Relaxed structures: V4Mn5O12

In V4Mn5O12, every Mn atom was replaced by Co, Cu or Cd. Each began in the structure of V4Mn5O12, and the atoms and the lattice relaxed within its symmetry.

V4Mn5O12 (C2/c), spin-polarized, relaxed in r2SCAN (our DFT code):
{"group": "C2/c", "cell": {"a": 8.553, "b": 8.644, "c": 13.237, "beta": 108.21}, "sites": [["Mn", "4e", 0, 0.373, 0.75], ["Mn", "8f", 0.1662, 0.007, 0.3336], ["Mn", "8f", 0.1663, 0.1198, 0.5848], ["O", "8f", 0.0159, 0.2619, 0.0027], ["O", "8f", 0.0742, 0.03, 0.1696], ["O", "8f", 0.0892, 0.4863, 0.158], ["O", "8f", 0.1465, 0.255, 0.3219], ["O", "8f", 0.1828, 0.2421, 0.8445], ["O", "8f", 0.2351, 0.4851, 0.0042], ["V", "4b", 0, 0.5, 0], ["V", "4c", 0.25, 0.25, 0], ["V", "8f", 0.0822, 0.2562, 0.1637]]}

V4Mn5O12 (C2/c), spin-polarized, relaxed in PBEsol (Quantum ESPRESSO):
{"group": "C2/c", "cell": {"a": 8.405, "b": 8.563, "c": 13.068, "beta": 106.88}, "sites": [["Mn", "4e", 0, 0.3661, 0.75], ["Mn", "8f", 0.1656, 0.1211, 0.5865], ["Mn", "8f", 0.1663, 0.01, 0.3338], ["O", "8f", 0.01, 0.2643, 0.002], ["O", "8f", 0.075, 0.03, 0.1703], ["O", "8f", 0.0898, 0.4935, 0.1583], ["O", "8f", 0.1469, 0.2555, 0.3225], ["O", "8f", 0.1828, 0.2371, 0.8418], ["O", "8f", 0.2393, 0.4845, 0.0038], ["V", "4b", 0, 0.5, 0], ["V", "4c", 0.25, 0.25, 0], ["V", "8f", 0.0817, 0.2602, 0.1622]]}

V4Mn5O12 (C2/c), spin-polarized, relaxed in r2SCAN+rVV10 (our DFT code):
{"group": "C2/c", "cell": {"a": 8.534, "b": 8.623, "c": 13.176, "beta": 108.16}, "sites": [["Mn", "4e", 0, 0.3721, 0.75], ["Mn", "8f", 0.1661, 0.0073, 0.3335], ["Mn", "8f", 0.1661, 0.1201, 0.5849], ["O", "8f", 0.0154, 0.2623, 0.0021], ["O", "8f", 0.0742, 0.0299, 0.1695], ["O", "8f", 0.0895, 0.4871, 0.1583], ["O", "8f", 0.1466, 0.2548, 0.3223], ["O", "8f", 0.1826, 0.2412, 0.8439], ["O", "8f", 0.2353, 0.4853, 0.004], ["V", "4b", 0, 0.5, 0], ["V", "4c", 0.25, 0.25, 0], ["V", "8f", 0.0821, 0.2567, 0.1634]]}

V4Cu5O12 (C2/c), spin-polarized, relaxed in PBEsol (Quantum ESPRESSO) (doubtful):
{"group": "C2/c", "cell": {"a": 7.997, "b": 8.497, "c": 13.053, "beta": 106.4}, "sites": [["Cu", "4e", 0, 0.3729, 0.75], ["Cu", "8f", 0.1555, 0.1163, 0.5818], ["Cu", "8f", 0.1664, 0.0008, 0.33], ["O", "8f", 0.0077, 0.267, 0.0072], ["O", "8f", 0.0709, 0.0433, 0.1659], ["O", "8f", 0.0777, 0.4909, 0.149], ["O", "8f", 0.1515, 0.2777, 0.3167], ["O", "8f", 0.1853, 0.2456, 0.8454], ["O", "8f", 0.2394, 0.4728, 0.9984], ["V", "4b", 0, 0.5, 0], ["V", "4c", 0.25, 0.25, 0], ["V", "8f", 0.089, 0.2523, 0.1726]]}

V4Cu5O12 (C2/c), spin-polarized, relaxed in r2SCAN+rVV10 (our DFT code):
{"group": "C2/c", "cell": {"a": 8.212, "b": 8.615, "c": 12.839, "beta": 108.58}, "sites": [["Cu", "4e", 0, 0.3668, 0.75], ["Cu", "8f", 0.0787, 0.2477, 0.1661], ["Cu", "8f", 0.1757, 0.1381, 0.5806], ["O", "8f", 0.0088, 0.2808, 0.003], ["O", "8f", 0.0773, 0.0258, 0.6797], ["O", "8f", 0.1008, 0.497, 0.6614], ["O", "8f", 0.1531, 0.2101, 0.3288], ["O", "8f", 0.1844, 0.2375, 0.8476], ["O", "8f", 0.2468, 0.483, 0.0077], ["V", "4b", 0, 0.5, 0], ["V", "4c", 0.25, 0.25, 0], ["V", "8f", 0.1711, 0.002, 0.8245]]}

V4Cd5O12 (C2/c), spin-polarized, relaxed in PBEsol (Quantum ESPRESSO):
{"group": "C2/c", "cell": {"a": 8.83, "b": 8.998, "c": 13.38, "beta": 105.2}, "sites": [["Cd", "4e", 0, 0.3559, 0.75], ["Cd", "8f", 0.1639, 0.1211, 0.5825], ["Cd", "8f", 0.171, 0.0169, 0.33], ["O", "8f", 0.0168, 0.2744, 0.0038], ["O", "8f", 0.0703, 0.0562, 0.1578], ["O", "8f", 0.0706, 0.4854, 0.1486], ["O", "8f", 0.1337, 0.2726, 0.312], ["O", "8f", 0.2014, 0.2379, 0.8493], ["O", "8f", 0.218, 0.4682, 0.9961], ["V", "4b", 0, 0.5, 0], ["V", "4c", 0.25, 0.25, 0], ["V", "8f", 0.077, 0.2668, 0.1597]]}

V4Cd5O12 (C2/c), spin-polarized, relaxed in r2SCAN+rVV10 (our DFT code):
{"group": "C2/c", "cell": {"a": 8.958, "b": 8.891, "c": 13.529, "beta": 106.96}, "sites": [["Cd", "4e", 0, 0.358, 0.75], ["Cd", "8f", 0.1637, 0.1197, 0.5804], ["Cd", "8f", 0.1719, 0.0142, 0.3311], ["O", "8f", 0.0183, 0.2691, 0.0059], ["O", "8f", 0.07, 0.0543, 0.1595], ["O", "8f", 0.072, 0.4818, 0.1511], ["O", "8f", 0.1346, 0.2709, 0.3146], ["O", "8f", 0.2054, 0.2399, 0.847], ["O", "8f", 0.2175, 0.4722, 0.9975], ["V", "4b", 0, 0.5, 0], ["V", "4c", 0.25, 0.25, 0], ["V", "8f", 0.0753, 0.2636, 0.1616]]}

V4Cd5O12 (C2/c), held on the lattice of V4Mn5O12, spin-polarized, relaxed in r2SCAN (our DFT code):
{"group": "C2/c", "cell": {"a": 8.553, "b": 8.643, "c": 13.239, "beta": 108.21}, "sites": [["Cd", "4e", 0, 0.3497, 0.75], ["Cd", "8f", 0.1565, 0.112, 0.571], ["Cd", "8f", 0.1815, 0.0001, 0.3148], ["O", "8f", 0.0134, 0.2775, 0.0077], ["O", "8f", 0.0435, 0.0441, 0.1477], ["O", "8f", 0.0528, 0.4832, 0.148], ["O", "8f", 0.156, 0.2634, 0.3142], ["O", "8f", 0.2118, 0.2522, 0.8479], ["O", "8f", 0.2229, 0.4728, 0.0062], ["V", "4b", 0, 0.5, 0], ["V", "4c", 0.25, 0.25, 0], ["V", "8f", 0.0664, 0.2593, 0.167]]}

V4Cd5O12 (C2/c), held on the lattice of V4Mn5O12, spin-polarized, relaxed in PBEsol (Quantum ESPRESSO):
{"group": "C2/c", "cell": {"a": 8.409, "b": 8.564, "c": 13.068, "beta": 106.88}, "sites": [["Cd", "4e", 0, 0.3268, 0.75], ["Cd", "8f", 0.1576, 0.1066, 0.5728], ["Cd", "8f", 0.1914, 0.0002, 0.8057], ["O", "8f", 0.0138, 0.2748, 0.0041], ["O", "8f", 0.0311, 0.0469, 0.1466], ["O", "8f", 0.0399, 0.4879, 0.1501], ["O", "8f", 0.1593, 0.2655, 0.3123], ["O", "8f", 0.2226, 0.261, 0.8515], ["O", "8f", 0.2284, 0.4711, 0.0141], ["V", "4b", 0, 0.5, 0], ["V", "4c", 0.25, 0.25, 0], ["V", "8f", 0.0554, 0.2651, 0.1627]]}

V4Cd5O12 (C2/c), held on the lattice of V4Mn5O12, spin-polarized, relaxed in r2SCAN+rVV10 (our DFT code):
{"group": "C2/c", "cell": {"a": 8.528, "b": 8.622, "c": 13.186, "beta": 108.16}, "sites": [["Cd", "4e", 0, 0.3471, 0.75], ["Cd", "8f", 0.1582, 0.1112, 0.5712], ["Cd", "8f", 0.184, 0.0025, 0.812], ["O", "8f", 0.012, 0.2772, 0.007], ["O", "8f", 0.0388, 0.0418, 0.1462], ["O", "8f", 0.0495, 0.4815, 0.1486], ["O", "8f", 0.1577, 0.2608, 0.3139], ["O", "8f", 0.2142, 0.2551, 0.8483], ["O", "8f", 0.2228, 0.4733, 0.0079], ["V", "4b", 0, 0.5, 0], ["V", "4c", 0.25, 0.25, 0], ["V", "8f", 0.0636, 0.2573, 0.1663]]}
